Relaxed structures: CrP2

Films of CrP2 with (100) faces were cut to different thicknesses. Each has the bulk's composition, and bare surfaces. The in-plane lattice was held at the bulk's, and all atoms relaxed.

The (100) surface of CrP2 (C2/m), 3.5 Å film, relaxed in r2SCAN (VASP):
6
Lattice="7.059 0 0 0 3.0065 0 0 0 15.0933" pbc="T T F"
P 4.392 1.503 6.641
P 0.528 0 6.725
Cr 2.771 0 7.223
Cr 6.293 1.503 7.871
P 1.477 1.503 8.368
P 4.672 0 8.453

The (100) surface of CrP2 (C2/m), 3.5 Å film, relaxed in PBEsol (VASP):
6
Lattice="7.0028 0 0 0 2.9723 0 0 0 15.0933" pbc="T T F"
P 4.383 1.486 6.626
P 0.503 0 6.729
Cr 2.753 0 7.177
Cr 6.239 1.486 7.916
P 1.486 1.486 8.364
P 4.608 0 8.467
